Relaxed structures: Ge3Si3N8

Biaxial strain was applied to Ge3Si3N8 in the (001) plane. Positive strain is tensile. The atoms and the rest of the lattice relaxed, so that the only stress is the imposed one.

Ge3Si3N8 (Imm2), -0.75% biaxial strain in the (001) plane, relaxed in PBEsol (GPAW):
{"group": "Imm2", "cell": {"a": 5.609, "b": 5.632, "c": 8.06}, "sites": [["Ge", "2a", 0, 0, 0.9981], ["Ge", "4d", 0, 0.2497, 0.375], ["N", "4c", 0.237, 0.5, 0.3582], ["N", "4c", 0.2454, 0, 0.3871], ["N", "4d", 0, 0.2344, 0.6239], ["N", "4d", 0, 0.2745, 0.1303], ["Si", "2b", 0, 0.5, 0.7525], ["Si", "4c", 0.2497, 0.5, 0.1252]]}

Ge3Si3N8 (Imm2), -1.5% biaxial strain in the (001) plane, relaxed in PBEsol (GPAW):
{"group": "Imm2", "cell": {"a": 5.567, "b": 5.59, "c": 8.109}, "sites": [["Ge", "2a", 0, 0, 0.9983], ["Ge", "4d", 0, 0.2496, 0.3749], ["N", "4c", 0.2381, 0.5, 0.3575], ["N", "4c", 0.2465, 0, 0.3877], ["N", "4d", 0, 0.2352, 0.6232], ["N", "4d", 0, 0.2737, 0.131], ["Si", "2b", 0, 0.5, 0.7523], ["Si", "4c", 0.2499, 0.5, 0.1254]]}

Ge3Si3N8 (Imm2), -2.25% biaxial strain in the (001) plane, relaxed in PBEsol (GPAW):
{"group": "Imm2", "cell": {"a": 5.524, "b": 5.547, "c": 8.158}, "sites": [["Ge", "2a", 0, 0, 0.9984], ["Ge", "4d", 0, 0.2495, 0.3747], ["N", "4c", 0.2393, 0.5, 0.3568], ["N", "4c", 0.2477, 0, 0.3884], ["N", "4d", 0, 0.2361, 0.6225], ["N", "4d", 0, 0.2728, 0.1318], ["Si", "2b", 0, 0.5, 0.7522], ["Si", "4c", 0.2499, 0, 0.6255]]}

Ge3Si3N8 (Imm2), -2.25% biaxial strain in the (001) plane, other dimensions held, relaxed in PBEsol (GPAW):
{"group": "Imm2", "cell": {"a": 5.524, "b": 5.547, "c": 8.011}, "sites": [["Ge", "2a", 0, 0, 0.9985], ["Ge", "4d", 0, 0.2496, 0.375], ["N", "4c", 0.2384, 0.5, 0.3577], ["N", "4c", 0.2468, 0, 0.3876], ["N", "4d", 0, 0.2355, 0.6234], ["N", "4d", 0, 0.2735, 0.1308], ["Si", "2b", 0, 0.5, 0.7521], ["Si", "4c", 0.2499, 0.5, 0.1252]]}
